Relaxed structures from a DFT study of interstitial K in SiO2 (P3221)

They can include metastable forms and reference structures, such as a clean host or a free molecule. Learned potentials proposed many of the starting structures, and made any amorphous part.

A periodic cell (KO48Si24, charge +1), relaxed in r2SCAN:
73
Lattice="-4.9196 -8.521 0 -9.8392 0 0 0 0 -10.8317" pbc="T T T"
Si -13.415 -6.361 -10.77
Si -8.185 -5.975 -10.767
Si -6.336 -2.321 -10.815
O -11.86 -6.267 -10.309
O -4.885 -1.786 -10.286
O -6.85 -5.641 -9.968
O -9.646 -1.991 -9.993
O -2.383 -2.491 -9.855
O -9.329 -6.54 -9.739
O -4.496 -6.673 -9.485
O -7.187 -2.743 -9.531
Si -10.819 -6.461 -9.074
Si -3.789 -2.209 -9.142
Si -5.953 -6.401 -8.846
Si -8.564 -2.262 -8.837
O -11.151 -7.888 -8.389
O -6.654 -7.79 -8.425
O -4.278 -3.556 -8.413
O -3.653 -1.014 -8.067
O -10.935 -5.259 -8.033
O -8.332 -0.912 -7.989
O -9.016 -3.469 -7.89
O -5.879 -5.44 -7.555
Si -7.634 -8.455 -7.322
Si -12.245 -8.388 -7.289
Si -10.162 -4.229 -7.062
Si -5.018 -4.148 -7.106
O -13.037 -7.084 -6.772
O -8.568 -7.334 -6.631
O -11.271 -3.19 -6.523
O -5.959 -3.027 -6.445
O -1.817 -0.617 -6.168
O -3.948 -4.657 -6.003
O -6.585 -0.528 -6.015
O -9.447 -5.004 -5.846
Si -3.552 -6.143 -5.514
Si -1.316 -1.971 -5.463
Si -8.741 -6.365 -5.348
Si -6.095 -1.892 -5.308
O -9.597 -1.87 -5.045
O -4.778 -6.831 -4.736
O -7.316 -6.05 -4.664
O -4.689 -1.617 -4.569
O -12.134 -5.987 -4.513
O -9.719 -7.06 -4.246
O -7.164 -2.388 -4.201
O -2.178 -2.266 -4.13
Si -6.045 -6.537 -3.801
Si -8.712 -2.294 -3.768
Si -11.099 -6.669 -3.504
Si -3.616 -2.039 -3.445
O -6.365 -7.931 -3.055
O -9.199 -3.693 -3.127
O -11.732 -8.011 -2.82
O -5.698 -5.434 -2.688
O -4.058 -3.385 -2.702
O -8.901 -1.134 -2.646
O -10.738 -5.659 -2.278
O -3.492 -0.85 -2.324
Si -7.199 -8.418 -1.786
Si -9.924 -4.325 -1.833
Si -4.964 -4.337 -1.785
Si -7.909 -0.195 -1.829
O -6.123 -3.489 -1.05
O -10.913 -3.262 -1.139
O -13.586 -7.558 -1.019
O -7.858 -7.137 -1.03
K -10.114 -8.09 -0.799
O -7.093 -1.105 -0.754
O -4.012 -4.994 -0.661
O -8.806 -4.724 -0.725
O -1.413 -0.691 -0.705
Si -11.004 -2.12 -0.002

A periodic cell (KO48Si24, charge +1), relaxed in r2SCAN:
73
Lattice="-4.9196 -8.521 0 -9.8392 0 0 0 0 -10.8317" pbc="T T T"
Si -6.335 -2.213 -10.638
Si -8.588 -6.221 -10.496
O -9.685 -2 -10.411
O -12.067 -5.857 -10.199
O -4.743 -6.56 -10.039
O -2.366 -2.525 -9.997
O -4.905 -1.999 -9.953
O -7.22 -5.71 -9.833
O -7.357 -2.804 -9.546
O -9.684 -6.551 -9.375
Si -6.006 -6.429 -9.059
Si -8.855 -2.417 -9.092
Si -3.633 -2.322 -9.028
Si -11.231 -6.456 -8.946
O -6.453 -7.921 -8.633
O -11.794 -7.909 -8.529
O -9.585 -3.645 -8.353
O -3.867 -3.682 -8.179
O -8.749 -1.198 -8.047
O -3.413 -1.109 -7.987
O -5.674 -5.552 -7.753
O -11.31 -5.48 -7.645
Si -7.339 -8.5 -7.414
Si -7.725 -0.153 -7.391
Si -4.813 -4.38 -7.072
Si -10.305 -4.338 -7.09
O -8.151 -7.295 -6.724
O -13.564 -7.607 -6.613
O -5.785 -3.288 -6.405
O -6.721 -0.845 -6.34
O -1.428 -0.616 -6.314
O -11.169 -3.273 -6.211
O -9.195 -4.962 -6.097
O -3.955 -5.092 -5.879
Si -8.582 -6.336 -5.512
Si -6.071 -2.019 -5.461
Si -13.614 -6.632 -5.363
Si -1.144 -1.88 -5.39
O -9.505 -1.821 -4.773
O -4.685 -1.485 -4.818
O -9.717 -7.128 -4.684
O -12.247 -6.668 -4.498
O -7.366 -5.953 -4.526
O -4.983 -7.017 -4.362
O -7.039 -2.449 -4.246
O -2.215 -1.912 -4.17
K -2.644 -4.294 -3.749
Si -10.904 -6.971 -3.637
Si -6.101 -6.164 -3.564
Si -8.499 -2.283 -3.596
Si -3.672 -1.483 -3.579
O -5.46 -4.723 -3.16
O -8.955 -3.694 -2.95
O -3.446 -0.066 -2.871
O -11.184 -8.27 -2.73
O -10.637 -5.682 -2.673
O -4.119 -2.591 -2.472
O -8.486 -1.133 -2.459
O -6.479 -6.921 -2.185
Si -9.89 -4.465 -1.885
Si -4.991 -3.839 -1.887
Si -7.485 -0.116 -1.706
Si -7.409 -8.133 -1.646
O -11.025 -3.428 -1.363
O -13.17 -7.27 -1.315
O -1.621 -0.857 -1.134
O -3.983 -4.75 -1.005
O -6.222 -3.282 -1.03
O -9.06 -5.039 -0.653
O -8.354 -7.601 -0.468
O -6.863 -0.804 -0.392
Si -1.277 -2.19 -0.3
Si -3.582 -6.108 -0.215

A periodic cell (KO108Si54, charge +1), relaxed in r2SCAN:
163
Lattice="7.3794 -4.2605 -10.8317 0 8.521 -10.8317 7.3794 4.2605 10.8317" pbc="T T T"
O 8.77 5.437 -17.377
O 5.695 3.662 -16.815
Si 6.207 2.238 -16.255
O 7.681 2.418 -15.629
O 7.709 6.092 -14.991
Si 8.679 1.941 -14.451
Si 11.157 6.211 -14.44
Si 6.273 6.363 -14.304
O 10.615 4.805 -13.863
O 8.165 0.557 -13.798
O 5.74 5.009 -13.623
O 8.727 3.065 -13.289
O 11.233 7.275 -13.225
O 6.367 7.554 -13.167
Si 9.705 4.189 -12.672
Si 7.267 -0.058 -12.603
Si 4.802 4.175 -12.609
O 8.804 5.342 -12.002
O 6.347 1.069 -11.922
O 3.718 5.142 -11.919
O 2.822 7.52 -11.644
O 8.253 -0.673 -11.471
O 5.751 3.567 -11.461
O 10.654 3.566 -11.524
O 8.422 7.881 -11.521
O 13.142 7.861 -11.494
Si 3.574 6.31 -10.852
Si 6.282 2.209 -10.78
Si 8.74 6.457 -10.845
O 5.048 6.783 -10.313
O 7.743 2.482 -10.154
O 10.144 6.678 -10.11
O 7.56 6.039 -9.827
O 10.197 1.714 -9.665
O 7.757 -2.493 -9.584
O 5.287 1.736 -9.597
O 2.736 5.9 -9.558
O 12.638 6.035 -9.633
Si 6.116 6.274 -9.161
Si 6.268 -2.272 -8.989
Si 3.803 1.974 -9.01
Si 8.749 1.967 -8.999
Si 1.277 6.245 -8.96
Si 11.193 6.258 -8.964
O 5.611 4.907 -8.47
O 8.205 0.591 -8.361
O 8.135 9.185 -8.41
O 10.701 4.86 -8.344
O 13.123 9.134 -8.335
O 3.346 9.192 -8.325
O 6.23 7.415 -8.03
O 3.805 3.111 -7.861
O 1.399 7.446 -7.887
O 6.302 -1.141 -7.838
O 8.84 3.078 -7.83
O 11.232 7.411 -7.823
Si 4.74 4.276 -7.254
Si 7.155 8.515 -7.303
Si 7.242 0.004 -7.202
Si 9.729 4.267 -7.207
Si 2.338 8.566 -7.202
Si 12.169 8.554 -7.165
O 6.137 9.615 -6.7
O 6.293 1.153 -6.59
O 11.293 1.249 -6.636
O 3.822 5.418 -6.586
O 8.746 5.409 -6.635
O 13.593 5.429 -6.631
O 11.284 9.744 -6.514
O 5.689 3.648 -6.098
O 8.059 7.871 -6.121
O 8.155 -0.595 -6.013
O 0.652 3.635 -5.983
O 10.668 3.73 -6.01
O 3.233 7.909 -6.032
O 3.354 -0.505 -5.921
Si 8.652 6.517 -5.461
Si 8.696 -1.968 -5.366
Si 1.249 2.276 -5.367
Si 6.179 2.263 -5.427
Si 11.202 2.328 -5.435
Si 3.759 6.521 -5.407
Si 3.81 -1.938 -5.326
O 10.169 -1.738 -4.754
O 5.221 6.777 -4.777
O 10.111 6.763 -4.805
O 7.616 2.51 -4.736
O 12.641 2.539 -4.748
O 2.678 2.594 -4.673
O 5.234 -1.692 -4.614
O 5.128 1.715 -4.304
O 10.16 1.804 -4.328
O 12.588 5.937 -4.293
O 7.672 5.988 -4.289
O 5.233 10.246 -4.27
O 2.77 5.99 -4.244
O 10.129 10.33 -4.21
Si 8.72 2.025 -3.664
Si 11.132 6.215 -3.67
Si 8.587 10.445 -3.745
Si 3.691 1.959 -3.608
Si 13.589 1.966 -3.574
Si 6.219 6.223 -3.634
O 8.31 0.585 -3.058
O 5.655 4.818 -3.057
O 3.081 0.577 -2.953
O 13.003 0.59 -2.984
O 10.601 4.853 -2.998
O 8.116 9.084 -3.029
O 8.397 11.671 -2.692
O 11.3 7.328 -2.522
O 13.699 3.047 -2.378
O 8.779 3.081 -2.445
O 6.309 7.286 -2.417
O 3.948 2.943 -2.335
Si 1.998 -0.125 -1.925
Si 12.143 -0.062 -1.783
Si 7.509 0.068 -1.78
Si 4.821 4.216 -1.817
Si 9.72 4.223 -1.802
Si 7.24 8.46 -1.815
O 3.845 5.313 -1.166
O 1.245 1.05 -1.137
O 11.208 1.057 -1.093
O 8.776 5.344 -1.134
O 6.313 9.591 -1.132
O 6.827 1.326 -1.001
K 4.579 0.586 -0.896
O 10.683 3.59 -0.666
O 5.851 3.719 -0.663
O 8.243 7.874 -0.691
Si 1.325 2.191 0.015
Si 11.197 2.225 0.024
Si 3.799 6.462 -0.022
Si 8.746 6.502 -0.008
Si 6.251 10.739 0.006
Si 6.491 2.475 0.12
O 2.86 2.307 0.542
O 12.676 2.451 0.634
O 5.269 6.708 0.592
O 10.222 6.703 0.609
O 7.71 10.976 0.651
O 7.838 2.823 0.884
O 10.217 1.781 1.239
O 5.345 1.89 1.153
O 7.747 6.078 1.188
Si 3.845 2.043 1.813
Si 6.264 6.259 1.783
Si 8.8 2.055 1.948
O 5.786 4.856 2.423
O 10.653 4.86 2.484
O 8.136 9.139 2.529
O 3.799 3.237 2.88
O 6.245 7.368 2.959
O 8.912 3.043 3.207
Si 4.791 4.314 3.575
Si 7.152 8.511 3.638
Si 9.782 4.294 3.719
O 8.811 5.446 4.292
O 5.642 3.606 4.747
Si 6.155 2.189 5.32
O 7.679 2.309 5.822
O 7.665 5.941 6.618

A periodic cell (KO48Si24, charge +1), relaxed in r2SCAN:
73
Lattice="-4.9196 -8.521 0 -9.8392 0 0 0 0 -10.8317" pbc="T T T"
Si -10.929 -2.108 -10.764
Si -3.563 -6.105 -10.711
O -4.554 -2.113 -10.413
O -7.019 -5.965 -10.238
O -11.931 -5.695 -10.196
O -9.503 -1.853 -10.069
O -9.512 -6.645 -9.816
O -2.087 -2.792 -9.689
O -7.012 -2.53 -9.635
O -4.556 -6.378 -9.473
Si -3.559 -2.379 -9.175
Si -10.937 -6.385 -9.121
Si -6.085 -6.313 -8.967
Si -8.445 -2.291 -8.933
O -11.631 -7.776 -8.681
O -6.508 -7.72 -8.304
O -3.51 -1.032 -8.3
O -8.889 -3.655 -8.195
O -4.083 -3.593 -8.25
O -10.76 -5.466 -7.805
O -6.199 -5.134 -7.846
O -8.358 -1.114 -7.825
Si -12.419 -8.341 -7.396
Si -2.639 -0.028 -7.409
Si -5.153 -4.099 -7.175
Si -9.835 -4.357 -7.095
O -8.609 -7.54 -6.714
O -13.38 -7.228 -6.732
O -5.976 -2.853 -6.511
O -10.77 -3.269 -6.382
O -6.375 -0.235 -6.299
O -1.86 -0.819 -6.25
O -8.905 -5.072 -5.951
O -4.434 -4.876 -5.937
Si -3.719 -6.255 -5.46
Si -6.037 -1.566 -5.496
Si -8.649 -6.599 -5.426
Si -1.27 -2.043 -5.406
O -12.145 -5.931 -4.766
O -9.779 -1.494 -4.681
O -4.648 -1.498 -4.699
O -7.222 -6.652 -4.647
K -6.856 -4.242 -4.528
O -9.774 -7.002 -4.369
O -4.65 -6.989 -4.35
O -7.224 -1.83 -4.409
O -2.308 -2.566 -4.283
Si -6.041 -6.92 -3.555
Si -11.104 -6.45 -3.645
Si -3.72 -2.236 -3.589
Si -8.648 -1.889 -3.626
O -4.438 -3.615 -3.114
O -8.895 -3.416 -3.099
O -6.379 -8.253 -2.756
O -11.684 -7.675 -2.794
O -10.767 -5.215 -2.68
O -5.981 -5.634 -2.539
O -3.536 -1.266 -2.315
O -8.607 -0.944 -2.34
Si -9.829 -4.135 -1.96
Si -5.16 -4.386 -1.874
Si -2.575 -0.151 -1.653
Si -12.479 -8.458 -1.64
O -8.356 -7.381 -1.222
O -6.205 -3.347 -1.206
O -10.754 -3.026 -1.25
O -8.891 -4.844 -0.858
O -13.354 -7.445 -0.764
O -4.092 -4.887 -0.796
O -6.52 -0.764 -0.728
O -1.777 -0.713 -0.373
Si -8.448 -6.206 -0.114
Si -6.086 -2.174 -0.08

A periodic cell (KO108Si54, charge +1), relaxed in r2SCAN:
163
Lattice="7.3794 -4.2605 -10.8317 0 8.521 -10.8317 7.3794 4.2605 10.8317" pbc="T T T"
O 8.777 5.569 -17.393
O 5.781 3.492 -16.768
O 7.544 1.947 -15.44
K 8.021 4.263 -15.343
O 7.542 6.58 -15.249
Si 6.112 6.542 -14.468
Si 11.055 6.282 -14.431
Si 8.71 1.665 -14.324
O 10.385 4.894 -13.907
O 5.784 5.034 -13.917
O 8.338 0.326 -13.559
O 8.778 2.954 -13.295
O 11.167 7.305 -13.193
O 6.165 7.487 -13.185
Si 4.807 4.356 -12.772
Si 9.66 4.176 -12.635
Si 7.186 -0.127 -12.502
O 3.859 5.461 -12.076
O 6.316 1.147 -12.03
O 8.723 5.295 -11.943
O 10.715 3.624 -11.563
O 5.739 3.683 -11.644
O 8.171 7.849 -11.503
O 3.226 7.931 -11.478
O 13.074 7.904 -11.462
O 7.978 -0.721 -11.239
Si 6.231 2.33 -10.921
Si 3.765 6.541 -10.867
Si 8.684 6.48 -10.819
Si 13.585 6.516 -10.823
Si 8.636 -2.094 -10.725
O 7.698 2.656 -10.324
O 10.141 6.737 -10.166
O 5.226 6.753 -10.224
O 10.118 1.826 -9.707
O 5.227 1.874 -9.734
O 2.76 6.049 -9.69
O 7.678 6.032 -9.641
O 12.606 6.033 -9.632
O 7.699 -2.651 -9.531
Si 3.759 2.037 -9.073
Si 8.636 2.096 -9.132
Si 11.145 6.245 -8.989
Si 1.304 6.304 -9.036
Si 6.205 6.27 -9.033
Si 6.231 -2.328 -8.935
O 7.976 0.722 -8.621
O 5.695 4.881 -8.394
O 10.605 4.854 -8.38
O 8.076 9.19 -8.4
O 3.333 9.16 -8.295
O 13.12 9.101 -8.212
O 3.791 3.15 -7.899
O 8.695 3.133 -7.897
O 6.224 7.405 -7.881
O 1.343 7.488 -7.91
O 6.314 -1.144 -7.826
O 11.238 7.325 -7.78
Si 7.187 0.129 -7.356
Si 4.722 4.292 -7.246
Si 9.621 4.277 -7.231
Si 2.28 8.608 -7.221
Si 7.147 8.561 -7.239
Si 12.185 8.429 -7.084
O 13.544 5.3 -6.67
O 3.79 5.48 -6.664
O 6.243 1.215 -6.638
O 11.193 1.22 -6.605
O 8.673 5.443 -6.644
O 6.203 9.695 -6.584
O 11.269 9.564 -6.409
O 8.34 -0.324 -6.302
O 0.716 3.645 -6.059
O 8.084 7.941 -6.076
O 5.604 3.683 -6.035
O 10.51 3.676 -6.021
O 3.006 7.891 -5.949
Si 8.71 -1.662 -5.534
Si 8.585 6.541 -5.456
Si 3.649 -1.987 -5.394
Si 1.239 2.261 -5.415
Si 6.147 2.289 -5.425
Si 11.077 2.297 -5.406
Si 13.492 6.245 -5.388
Si 3.676 6.503 -5.426
O 2.685 2.522 -4.752
O 5.11 6.806 -4.769
O 10.033 6.756 -4.788
O 10.103 -1.594 -4.745
O 5.035 -1.536 -4.717
O 7.594 2.52 -4.749
O 12.519 2.544 -4.728
O 5.139 1.72 -4.297
O 10.064 1.743 -4.273
O 12.417 5.801 -4.304
O 2.725 5.858 -4.279
O 7.572 6.029 -4.307
O 5.109 10.239 -4.256
O 10.033 10.286 -4.236
Si 3.696 1.966 -3.62
Si 8.62 2.003 -3.608
Si 13.526 1.976 -3.599
Si 6.131 6.259 -3.632
Si 11.028 6.252 -3.629
Si 8.585 10.502 -3.569
O 3.129 0.587 -3.006
O 8.099 0.618 -2.964
O 12.983 0.58 -2.99
O 5.609 4.86 -3.024
O 10.511 4.935 -2.883
O 8.084 9.101 -2.95
O 11.268 7.485 -2.618
O 3.813 3.043 -2.42
O 13.618 3.05 -2.386
O 8.723 3.081 -2.412
O 6.203 7.351 -2.441
O 8.673 11.601 -2.381
Si 2.242 -0.015 -1.795
Si 12.1 -0.028 -1.778
Si 4.721 4.232 -1.83
Si 7.147 8.484 -1.786
Si 7.205 0.042 -1.749
Si 9.635 4.223 -1.739
O 3.752 5.361 -1.198
O 1.315 1.128 -1.127
O 11.17 1.115 -1.127
O 6.287 1.182 -1.095
O 8.667 5.338 -1.105
O 6.227 9.641 -1.143
O 10.623 3.613 -0.606
O 5.683 3.695 -0.648
O 8.075 7.854 -0.623
Si 11.139 2.226 0.049
Si 6.225 2.337 0.023
Si 3.779 6.488 -0.041
Si 8.649 6.492 0.016
O 7.712 2.561 0.59
O 5.251 6.656 0.582
O 10.13 6.772 0.587
O 7.677 11.015 0.619
O 2.739 2.437 0.681
O 12.608 2.388 0.708
O 10.131 1.752 1.221
O 5.251 1.867 1.226
O 7.712 5.965 1.22
Si 3.778 2.035 1.848
Si 8.649 2.033 1.792
Si 6.225 6.188 1.786
O 10.624 4.911 2.416
O 5.683 4.828 2.456
O 8.171 9.195 2.479
O 8.667 3.187 2.914
O 6.284 7.343 2.904
O 3.751 3.163 3.005
Si 9.634 4.303 3.548
Si 4.72 4.291 3.636
Si 7.203 8.483 3.557
O 8.721 5.443 4.221
O 10.509 3.591 4.695
O 5.608 3.662 4.831
Si 6.13 2.265 5.439
O 7.572 2.494 6.114
O 7.595 6.006 6.559

A periodic cell (KO48Si24, charge +1), relaxed in r2SCAN:
73
Lattice="-4.9196 -8.521 0 -9.8392 0 0 0 0 -10.8317" pbc="T T T"
Si -8.478 -6.429 -10.769
Si -13.078 -6.028 -10.791
Si -1.389 -2.367 -10.824
O -6.923 -6.342 -10.313
O -9.791 -1.792 -10.294
O -11.751 -5.678 -9.985
O -4.709 -2.027 -9.982
O -7.288 -2.478 -9.856
O -4.386 -6.585 -9.764
O -9.399 -6.695 -9.474
O -2.247 -2.769 -9.537
Si -5.867 -6.489 -9.086
Si -8.698 -2.212 -9.148
Si -10.861 -6.421 -8.849
Si -3.614 -2.277 -8.832
O -11.562 -7.807 -8.419
O -9.187 -3.566 -8.43
O -6.185 -7.89 -8.348
O -5.98 -5.24 -8.1
O -8.575 -1.023 -8.066
O -3.374 -0.913 -8.01
O -4.052 -3.466 -7.855
O -10.799 -5.443 -7.571
Si -12.556 -8.462 -7.323
Si -7.305 -8.393 -7.279
Si -9.934 -4.152 -7.125
Si -5.236 -4.23 -7.086
O -8.103 -7.086 -6.776
O -13.49 -7.334 -6.645
O -6.357 -3.188 -6.574
O -10.873 -3.025 -6.473
O -6.753 -0.623 -6.159
O -8.868 -4.661 -6.018
O -1.682 -0.543 -5.99
O -4.574 -5.027 -5.853
Si -8.496 -6.152 -5.526
Si -6.249 -1.993 -5.487
Si -3.855 -6.381 -5.355
Si -1.19 -1.92 -5.309
O -4.692 -1.898 -5.066
O -9.752 -6.84 -4.798
O -12.283 -6.059 -4.646
O -7.269 -6.003 -4.488
O -9.633 -1.655 -4.55
O -4.844 -7.091 -4.276
O -2.267 -2.45 -4.226
O -7.112 -2.319 -4.164
Si -10.993 -6.564 -3.823
Si -3.814 -2.336 -3.789
Si -6.213 -6.7 -3.513
Si -8.537 -2.092 -3.454
O -11.294 -7.971 -3.092
O -4.317 -3.729 -3.149
O -6.839 -8.047 -2.835
O -10.616 -5.482 -2.698
O -8.966 -3.443 -2.715
O -3.994 -1.178 -2.667
O -5.828 -5.707 -2.282
O -8.393 -0.911 -2.328
Si -12.095 -8.477 -1.807
Si -9.86 -4.402 -1.794
Si -5.002 -4.379 -1.843
Si -2.992 -0.26 -1.841
O -5.978 -3.337 -1.106
O -8.662 -7.654 -0.983
O -12.747 -7.209 -1.028
O -10.996 -3.562 -1.021
K -5.188 -8.117 -0.841
O -3.85 -4.791 -0.776
O -2.143 -1.183 -0.807
O -6.277 -0.752 -0.755
O -8.889 -5.078 -0.7
Si -6.058 -2.16 -0.004

A periodic cell (KO108Si54, charge +1), relaxed in r2SCAN:
163
Lattice="7.3794 -4.2605 -10.8317 0 8.521 -10.8317 7.3794 4.2605 10.8317" pbc="T T T"
O 8.601 5.342 -17.539
O 5.691 3.642 -16.881
Si 6.215 2.253 -16.258
O 7.679 2.507 -15.632
O 7.686 5.977 -15.114
Si 11.04 6.172 -14.587
Si 8.67 1.955 -14.485
Si 6.233 6.206 -14.446
O 8.1 0.553 -13.906
O 5.704 4.799 -13.861
O 10.567 4.806 -13.881
O 10.861 7.383 -13.518
O 8.756 3.016 -13.266
O 6.311 7.268 -13.229
Si 7.281 -0.055 -12.661
Si 4.789 4.181 -12.679
Si 9.689 4.189 -12.665
O 6.298 1.031 -11.999
O 3.892 5.337 -12.01
O 8.765 5.323 -11.985
O 12.649 7.507 -11.625
O 8.329 -0.534 -11.517
O 5.737 3.55 -11.534
O 10.691 3.602 -11.539
O 3.486 7.873 -11.515
O 8.222 7.85 -11.5
Si 6.257 2.186 -10.86
Si 13.405 6.286 -10.852
Si 3.814 6.447 -10.849
Si 8.703 6.462 -10.837
O 7.731 2.429 -10.253
O 10.16 6.683 -10.185
O 5.211 6.68 -10.107
O 2.632 6.018 -9.838
O 7.81 -2.373 -9.715
O 5.276 1.705 -9.669
O 10.208 1.804 -9.659
O 7.703 6.016 -9.654
O 12.563 5.855 -9.571
Si 1.194 6.249 -9.16
Si 8.727 1.99 -9.06
Si 6.311 -2.228 -9.05
Si 3.823 1.954 -9.013
Si 6.265 6.244 -8.972
Si 11.113 6.228 -8.965
O 8.255 0.586 -8.418
O 5.769 4.842 -8.363
O 8.192 9.12 -8.361
O 3.206 9.181 -8.426
O 10.603 4.875 -8.277
O 13.21 9.183 -8.344
O 6.261 -1.027 -7.991
O 1.314 7.401 -8.04
O 8.71 3.102 -7.889
O 11.25 7.452 -7.922
O 3.908 3.061 -7.84
O 6.314 7.389 -7.825
Si 7.246 0.043 -7.279
Si 2.238 8.502 -7.315
Si 9.608 4.237 -7.183
Si 4.8 4.251 -7.221
Si 7.252 8.54 -7.18
Si 12.189 8.564 -7.226
O 6.368 1.237 -6.657
O 3.819 5.393 -6.646
O 8.662 5.41 -6.625
O 13.657 5.409 -6.604
O 11.248 9.702 -6.573
O 11.273 1.174 -6.546
O 6.363 9.726 -6.527
O 8.089 -0.67 -6.107
O 0.752 3.63 -6.082
O 3.147 7.862 -6.137
O 3.24 -0.595 -6.026
O 10.485 3.613 -5.977
O 5.745 3.717 -6.026
O 8.172 7.916 -6.005
Si 8.607 -2.079 -5.523
Si 6.286 2.315 -5.454
Si 3.729 6.503 -5.474
Si 3.778 -1.973 -5.387
Si 1.253 2.239 -5.43
Si 11.093 2.256 -5.366
Si 8.668 6.494 -5.429
O 10.127 -1.948 -5.013
O 5.247 -1.744 -4.76
O 7.73 2.517 -4.774
O 5.188 6.741 -4.814
O 10.143 6.674 -4.806
O 2.693 2.482 -4.742
O 12.521 2.57 -4.669
O 5.248 1.794 -4.341
O 7.671 5.946 -4.292
O 2.745 5.981 -4.302
O 12.61 5.98 -4.26
O 10.131 1.651 -4.216
O 5.197 10.314 -4.231
O 10.164 10.336 -4.19
Si 3.808 2.007 -3.675
Si 6.21 6.206 -3.675
Si 13.536 1.933 -3.604
Si 8.672 1.951 -3.589
Si 11.141 6.193 -3.63
Si 8.734 10.607 -3.495
O 3.416 0.563 -3.066
O 8.078 0.581 -2.994
O 5.692 4.839 -3.001
O 10.633 4.81 -2.971
O 12.923 0.556 -2.939
O 8.204 9.252 -2.813
O 3.862 3.071 -2.46
O 6.36 7.326 -2.529
O 11.193 7.319 -2.471
O 8.78 3.038 -2.4
O 8.839 11.794 -2.352
O 13.802 2.918 -2.334
Si 11.832 -0.144 -1.918
Si 7.223 -0.071 -1.788
Si 2.597 0.054 -1.798
Si 4.802 4.211 -1.813
Si 9.726 4.189 -1.786
Si 7.263 8.425 -1.796
O 3.857 5.337 -1.152
O 6.29 1.049 -1.097
O 11.063 1.028 -1.143
O 8.801 5.311 -1.101
O 6.186 9.403 -1.11
O 1.907 1.324 -1.043
K 14.448 0.517 -0.894
O 5.752 3.579 -0.665
O 10.709 3.568 -0.654
O 8.208 7.812 -0.648
Si 6.28 2.217 0.021
Si 11.159 2.174 0.002
Si 3.825 6.494 -0.024
Si 8.739 6.455 0.037
Si 1.579 2.469 0.083
O 12.701 2.281 0.513
O 7.497 11.015 0.526
O 7.761 2.449 0.622
O 5.297 6.702 0.598
O 10.2 6.728 0.66
O 2.93 2.8 0.847
O 5.305 1.767 1.237
O 10.219 1.761 1.244
O 7.74 5.99 1.22
Si 8.726 1.977 1.833
Si 6.258 6.226 1.809
Si 3.88 2.045 1.93
O 8.082 9.144 2.372
O 5.726 4.849 2.465
O 10.657 4.835 2.452
O 8.758 3.103 2.99
O 6.262 7.357 2.964
O 3.977 3.04 3.184
Si 9.697 4.254 3.616
Si 7.196 8.517 3.581
Si 4.857 4.283 3.701
O 8.748 5.405 4.223
O 5.808 3.735 4.889
Si 6.265 2.306 5.49
O 7.682 2.562 6.213
O 7.588 5.937 6.526

A periodic cell (KO48Si24, charge +1), relaxed in r2SCAN:
73
Lattice="-4.9196 -8.521 0 -9.8392 0 0 0 0 -10.8317" pbc="T T T"
Si -8.51 -6.317 -10.794
K -9.743 0 -10.737
O -7.043 -5.948 -10.222
O -9.834 -2.367 -10.162
O -11.822 -5.682 -10.088
O -4.757 -1.804 -10.113
O -7.234 -2.587 -9.851
O -4.499 -6.26 -9.725
O -9.492 -6.733 -9.582
O -2.454 -2.941 -9.642
Si -5.986 -6.286 -9.056
Si -8.628 -2.473 -9.073
Si -10.941 -6.431 -8.944
Si -3.743 -2.255 -8.949
O -6.271 -7.81 -8.553
O -11.676 -7.799 -8.494
O -8.845 -3.772 -8.171
O -8.627 -1.088 -8.212
O -3.331 -0.954 -8.111
O -4.37 -3.352 -7.979
O -6.096 -5.302 -7.814
O -10.805 -5.456 -7.669
Si -7.277 -8.414 -7.414
Si -7.702 -0.013 -7.403
Si -9.858 -4.316 -7.031
Si -5.246 -4.23 -6.968
O -8.131 -7.196 -6.804
O -13.574 -7.452 -6.671
O -10.761 -3.098 -6.501
O -6.78 -0.733 -6.298
O -6.323 -3.313 -6.212
O -1.517 -0.568 -6.221
O -4.27 -4.983 -5.933
O -8.981 -4.914 -5.818
Si -13.53 -6.401 -5.431
Si -8.407 -6.378 -5.445
Si -6.233 -1.935 -5.379
Si -1.104 -1.908 -5.432
O -4.688 -1.67 -4.99
O -12.007 -6.219 -4.936
O -9.54 -7.159 -4.602
O -9.575 -1.595 -4.646
O -7.081 -6.237 -4.549
O -2.225 -2.349 -4.364
O -4.58 -6.944 -4.186
O -7.096 -2.107 -4.032
Si -10.885 -6.673 -3.875
Si -3.716 -2.162 -3.799
Si -5.99 -6.667 -3.445
Si -8.585 -1.984 -3.438
O -4.249 -3.557 -3.188
O -11.399 -7.932 -3.014
O -10.59 -5.456 -2.88
O -9.019 -3.361 -2.749
O -6.44 -8.008 -2.64
O -3.705 -1.047 -2.626
O -5.844 -5.472 -2.362
O -8.583 -0.813 -2.296
Si -9.941 -4.37 -1.914
Si -5.03 -4.153 -1.912
Si -12.332 -8.324 -1.789
Si -2.687 -0.183 -1.747
O -6.016 -3.044 -1.278
O -11.175 -3.588 -1.219
O -13.055 -7.021 -1.124
O -8.424 -7.566 -0.974
O -9.049 -5.034 -0.756
O -3.941 -4.536 -0.767
O -1.956 -1.143 -0.652
O -6.616 -0.551 -0.603
Si -6.146 -2 -0.055
Si -3.386 -5.832 -0.013
Si -11.304 -2.557 -0.004
